Relaxed structures: ScNi3

The amount of Co in ScNi3 was varied, by putting it in place of one Ni atom in cells of 32, 16 and 8 atoms. In each cell the atoms and the lattice relaxed.

ScNi3 (Pm-3m), spin-polarized, relaxed in TPSS (VASP):
{"group": "Pm-3m", "cell": {"a": 3.671}, "sites": [["Ni", "3c", 0, 0.5, 0.5], ["Sc", "1a", 0, 0, 0]]}

Co substituting for Ni in ScNi3 (Pm-3m), 4.17% Co, spin-polarized, relaxed in PBEsol (VASP):
{"group": "P4/mmm", "cell": {"a": 7.306, "c": 7.306}, "sites": [["Co", "1a", 0, 0, 0], ["Ni", "1b", 0, 0, 0.5], ["Ni", "1c", 0.5, 0.5, 0], ["Ni", "1d", 0.5, 0.5, 0.5], ["Ni", "2e", 0, 0.5, 0.5], ["Ni", "2f", 0, 0.5, 0], ["Ni", "8s", 0, 0.2501, 0.2485], ["Ni", "8t", 0.2497, 0.5, 0.2505], ["Sc", "4j", 0.2506, 0.2506, 0], ["Sc", "4k", 0.2496, 0.2496, 0.5]]}

Co substituting for Ni in ScNi3 (Pm-3m), 8.33% Co, spin-polarized, relaxed in PBEsol (VASP):
{"group": "I4/mmm", "cell": {"a": 7.312, "c": 7.302}, "sites": [["Co", "2a", 0, 0, 0], ["Ni", "2b", 0, 0, 0.5], ["Ni", "4c", 0, 0.5, 0], ["Ni", "16n", 0, 0.2505, 0.2477], ["Sc", "8h", 0.2487, 0.2487, 0.5]]}

Co substituting for Ni in ScNi3 (Pm-3m), 16.7% Co, spin-polarized, relaxed in PBEsol (VASP):
{"group": "I4/mmm", "cell": {"a": 5.168, "c": 7.31}, "sites": [["Co", "2b", 0, 0, 0.5], ["Ni", "2a", 0, 0, 0], ["Ni", "8f", 0.25, 0.25, 0.25], ["Sc", "4c", 0, 0.5, 0]]}

Co substituting for Ni in ScNi3 (Pm-3m), 16.7% Co, spin-polarized, relaxed in TPSS (VASP):
{"group": "I4/mmm", "cell": {"a": 5.184, "c": 7.374}, "sites": [["Co", "2b", 0, 0, 0.5], ["Ni", "2a", 0, 0, 0], ["Ni", "8f", 0.25, 0.25, 0.25], ["Sc", "4c", 0, 0.5, 0]]}
